Crystal record: Ti2Ru5Ir (Amm2)

This crystal was built from V2Ru5Ir (Amm2) by replacing V by Ti.

How was it computed?
Our DFT code relaxed the cell in r2SCAN, with our DFT code's soft PAW datasets, plane waves to 500 eV, Gaussian smearing of 0.1 eV. A copy was also relaxed with the hybrid HSE06 (our DFT code).

Computing times, on virtual CPUs of a shared AMD EPYC server
Method | k-points | One run
r2SCAN (our DFT code) | 10×9×9 | 2.2 min on 1 CPU
r2SCAN (VASP) | 10×9×9 | not given
r2SCAN+D3(BJ)-ATM (our DFT code) | 10×9×9 | 84 s on 1 CPU
HSEsol (our DFT code) | 8×7×7 | 58 s on 8 CPUs
HSE06 (our DFT code) | 8×7×7 | 57 s on 8 CPUs
One run is the wall time to compute the 8-atom cell from scratch, at fixed geometry with those k-points, plus any analysis of its bands, orbitals and charges, which differs between methods.

HSE06 tends to make a metal's bands too wide and its moments too large, so a GGA is often nearer to measurement.

What does the calculation predict?
Property | Method and value
Formation energy (eV/atom) | r2SCAN gives −0.321, HSE06 gives −0.352
Volume per atom (Å³) | r2SCAN gives 14.06, HSE06 gives 13.84

It has no band gap in r2SCAN, and the states at the Fermi level are mainly Ru d. It has none in HSEsol or HSE06 either.

What is known of its stability?
At 0 K, PBEsol in our DFT code finds no imaginary vibration in a supercell of 96 atoms.

Where are the atoms?
The crystal is orthorhombic (Amm2). Its primitive cell in JSON:
{"lattice_angstrom": [[4.3019, 0.0, 0.0], [0.0, 2.7301, 4.7878], [0.0, -2.7301, 4.7878]], "species": ["Ti", "Ti", "Ru", "Ru", "Ru", "Ru", "Ru", "Ir"], "fractional": [[0.0, 0.0069, 0.0069], [0.5, 0.6615, 0.6615], [0.0, 0.5038, 0.5038], [0.0, 0.9984, 0.5127], [0.0, 0.5127, 0.9984], [0.5, 0.1577, 0.6695], [0.5, 0.6695, 0.1577], [0.5, 0.1664, 0.1664]]}